Relaxed structures: MgZn5O6

Biaxial strain was applied to MgZn5O6 in the (001) plane. Positive strain is tensile. Indices refer to the conventional cell of the ordered crystal (Cm). On the hexagonal axes of the simpler crystal in which Mg and Zn aren't told apart, (001) is of the type {10-11}. The atoms and the rest of the lattice relaxed, so that the only stress is the imposed one.

MgZn5O6 (Cm), relaxed in LDA (CP2K):
{"group": "Cm", "cell": {"a": 11.734, "b": 3.222, "c": 7.589, "beta": 104.72}, "sites": [["Mg", "2a", 0.0573, 0.5, 0.1109], ["O", "2a", 0.0959, 0, 0.5711], ["O", "2a", 0.1516, 0, 0.1824], ["O", "2a", 0.2614, 0.5, 0.9056], ["O", "2a", 0.3174, 0.5, 0.5151], ["O", "2a", 0.4302, 0, 0.2385], ["O", "2a", 0.4832, 0, 0.8475], ["Zn", "2a", 0.1099, 0.5, 0.7211], ["Zn", "2a", 0.2225, 0, 0.4442], ["Zn", "2a", 0.2785, 0, 0.0579], ["Zn", "2a", 0.3877, 0.5, 0.7772], ["Zn", "2a", 0.4437, 0.5, 0.389]]}

MgZn5O6 (Cm), -1.6% biaxial strain in the (001) plane, relaxed in PBE (VASP):
{"group": "Cm", "cell": {"a": 11.802, "b": 3.241, "c": 7.885, "beta": 104.2}, "sites": [["Mg", "2a", 0.0571, 0.5, 0.1098], ["O", "2a", 0.0948, 0, 0.5707], ["O", "2a", 0.1508, 0, 0.1838], ["O", "2a", 0.2606, 0.5, 0.9051], ["O", "2a", 0.3187, 0.5, 0.5178], ["O", "2a", 0.4308, 0, 0.2358], ["O", "2a", 0.4852, 0, 0.8544], ["Zn", "2a", 0.1098, 0.5, 0.7219], ["Zn", "2a", 0.2211, 0, 0.4409], ["Zn", "2a", 0.2787, 0, 0.0576], ["Zn", "2a", 0.3876, 0.5, 0.7755], ["Zn", "2a", 0.4442, 0.5, 0.3875]]}

MgZn5O6 (Cm), -1.6% biaxial strain in the (001) plane, relaxed in LDA (CP2K):
{"group": "Cm", "cell": {"a": 11.546, "b": 3.17, "c": 7.722, "beta": 104.35}, "sites": [["Mg", "2a", 0.0567, 0.5, 0.1098], ["O", "2a", 0.0953, 0, 0.5705], ["O", "2a", 0.1529, 0, 0.1851], ["O", "2a", 0.2608, 0.5, 0.9049], ["O", "2a", 0.3187, 0.5, 0.5181], ["O", "2a", 0.4297, 0, 0.2378], ["O", "2a", 0.4845, 0, 0.8511], ["Zn", "2a", 0.1098, 0.5, 0.7211], ["Zn", "2a", 0.2215, 0, 0.4415], ["Zn", "2a", 0.2788, 0, 0.0573], ["Zn", "2a", 0.3868, 0.5, 0.7747], ["Zn", "2a", 0.444, 0.5, 0.3887]]}

MgZn5O6 (Cm), -0.8% biaxial strain in the (001) plane, relaxed in PBE (VASP):
{"group": "Cm", "cell": {"a": 11.898, "b": 3.268, "c": 7.824, "beta": 104.39}, "sites": [["Mg", "2a", 0.0573, 0.5, 0.1106], ["O", "2a", 0.0951, 0, 0.5709], ["O", "2a", 0.1502, 0, 0.1825], ["O", "2a", 0.261, 0.5, 0.9053], ["O", "2a", 0.3181, 0.5, 0.5165], ["O", "2a", 0.4309, 0, 0.2361], ["O", "2a", 0.4847, 0, 0.853], ["Zn", "2a", 0.1098, 0.5, 0.7218], ["Zn", "2a", 0.2216, 0, 0.442], ["Zn", "2a", 0.2785, 0, 0.0577], ["Zn", "2a", 0.3881, 0.5, 0.7766], ["Zn", "2a", 0.4441, 0.5, 0.3875]]}

MgZn5O6 (Cm), -0.8% biaxial strain in the (001) plane, relaxed in LDA (CP2K):
{"group": "Cm", "cell": {"a": 11.64, "b": 3.196, "c": 7.656, "beta": 104.54}, "sites": [["Mg", "2a", 0.0568, 0.5, 0.1103], ["O", "2a", 0.0957, 0, 0.5708], ["O", "2a", 0.1521, 0, 0.1837], ["O", "2a", 0.2612, 0.5, 0.9053], ["O", "2a", 0.3181, 0.5, 0.5166], ["O", "2a", 0.4299, 0, 0.2382], ["O", "2a", 0.4839, 0, 0.8493], ["Zn", "2a", 0.1099, 0.5, 0.7211], ["Zn", "2a", 0.222, 0, 0.4428], ["Zn", "2a", 0.2786, 0, 0.0576], ["Zn", "2a", 0.3873, 0.5, 0.7759], ["Zn", "2a", 0.4439, 0.5, 0.3889]]}

MgZn5O6 (Cm), +0.8% biaxial strain in the (001) plane, relaxed in PBE (VASP):
{"group": "Cm", "cell": {"a": 12.09, "b": 3.32, "c": 7.699, "beta": 104.78}, "sites": [["Mg", "2a", 0.0578, 0.5, 0.1124], ["O", "2a", 0.0957, 0, 0.5714], ["O", "2a", 0.149, 0, 0.1798], ["O", "2a", 0.2617, 0.5, 0.9059], ["O", "2a", 0.317, 0.5, 0.5137], ["O", "2a", 0.4312, 0, 0.2368], ["O", "2a", 0.4838, 0, 0.85], ["Zn", "2a", 0.1099, 0.5, 0.7218], ["Zn", "2a", 0.2225, 0, 0.4444], ["Zn", "2a", 0.2781, 0, 0.058], ["Zn", "2a", 0.389, 0.5, 0.7789], ["Zn", "2a", 0.4438, 0.5, 0.3876]]}

MgZn5O6 (Cm), +0.8% biaxial strain in the (001) plane, relaxed in LDA (CP2K):
{"group": "Cm", "cell": {"a": 11.827, "b": 3.248, "c": 7.519, "beta": 104.91}, "sites": [["Mg", "2a", 0.0583, 0.5, 0.1127], ["O", "2a", 0.0958, 0, 0.571], ["O", "2a", 0.1514, 0, 0.1811], ["O", "2a", 0.2616, 0.5, 0.9054], ["O", "2a", 0.3167, 0.5, 0.5137], ["O", "2a", 0.4304, 0, 0.2386], ["O", "2a", 0.4828, 0, 0.8464], ["Zn", "2a", 0.1095, 0.5, 0.7209], ["Zn", "2a", 0.223, 0, 0.4459], ["Zn", "2a", 0.2784, 0, 0.0575], ["Zn", "2a", 0.3883, 0.5, 0.7787], ["Zn", "2a", 0.4432, 0.5, 0.3887]]}

MgZn5O6 (Cm), +1.6% biaxial strain in the (001) plane, relaxed in PBE (VASP):
{"group": "Cm", "cell": {"a": 12.186, "b": 3.347, "c": 7.637, "beta": 104.97}, "sites": [["Mg", "2a", 0.058, 0.5, 0.1132], ["O", "2a", 0.096, 0, 0.5717], ["O", "2a", 0.1484, 0, 0.1784], ["O", "2a", 0.2621, 0.5, 0.9063], ["O", "2a", 0.3164, 0.5, 0.5122], ["O", "2a", 0.4314, 0, 0.2372], ["O", "2a", 0.4833, 0, 0.8484], ["Zn", "2a", 0.1099, 0.5, 0.7219], ["Zn", "2a", 0.2229, 0, 0.4454], ["Zn", "2a", 0.2779, 0, 0.0582], ["Zn", "2a", 0.3895, 0.5, 0.7799], ["Zn", "2a", 0.4437, 0.5, 0.3877]]}

MgZn5O6 (Cm), +1.6% biaxial strain in the (001) plane, relaxed in LDA (CP2K):
{"group": "Cm", "cell": {"a": 11.921, "b": 3.273, "c": 7.449, "beta": 105.11}, "sites": [["Mg", "2a", 0.0588, 0.5, 0.1142], ["O", "2a", 0.096, 0, 0.5711], ["O", "2a", 0.151, 0, 0.1797], ["O", "2a", 0.2619, 0.5, 0.9055], ["O", "2a", 0.316, 0.5, 0.5122], ["O", "2a", 0.4305, 0, 0.2389], ["O", "2a", 0.4823, 0, 0.8449], ["Zn", "2a", 0.1094, 0.5, 0.7207], ["Zn", "2a", 0.2235, 0, 0.4473], ["Zn", "2a", 0.2782, 0, 0.0574], ["Zn", "2a", 0.389, 0.5, 0.78], ["Zn", "2a", 0.4429, 0.5, 0.3886]]}

MgZn5O6 (Cm), +1.6% biaxial strain in the (001) plane, other dimensions held, relaxed in PBE (VASP):
{"group": "Cm", "cell": {"a": 12.186, "b": 3.347, "c": 7.77, "beta": 104.8}, "sites": [["Mg", "2a", 0.0577, 0.5, 0.1123], ["O", "2a", 0.0957, 0, 0.5714], ["O", "2a", 0.1491, 0, 0.18], ["O", "2a", 0.2618, 0.5, 0.9059], ["O", "2a", 0.317, 0.5, 0.5138], ["O", "2a", 0.4311, 0, 0.2369], ["O", "2a", 0.4839, 0, 0.8499], ["Zn", "2a", 0.1099, 0.5, 0.7218], ["Zn", "2a", 0.2224, 0, 0.4442], ["Zn", "2a", 0.278, 0, 0.058], ["Zn", "2a", 0.389, 0.5, 0.7786], ["Zn", "2a", 0.4438, 0.5, 0.3877]]}

MgZn5O6 (Cm), +1.6% biaxial strain in the (001) plane, other dimensions held, relaxed in LDA (CP2K):
{"group": "Cm", "cell": {"a": 11.921, "b": 3.273, "c": 7.596, "beta": 104.93}, "sites": [["Mg", "2a", 0.0579, 0.5, 0.1124], ["O", "2a", 0.0959, 0, 0.571], ["O", "2a", 0.1516, 0, 0.1815], ["O", "2a", 0.2618, 0.5, 0.9055], ["O", "2a", 0.3167, 0.5, 0.5139], ["O", "2a", 0.4301, 0, 0.239], ["O", "2a", 0.4829, 0, 0.846], ["Zn", "2a", 0.1098, 0.5, 0.7209], ["Zn", "2a", 0.2229, 0, 0.4455], ["Zn", "2a", 0.2783, 0, 0.0576], ["Zn", "2a", 0.3883, 0.5, 0.7782], ["Zn", "2a", 0.4432, 0.5, 0.3891]]}
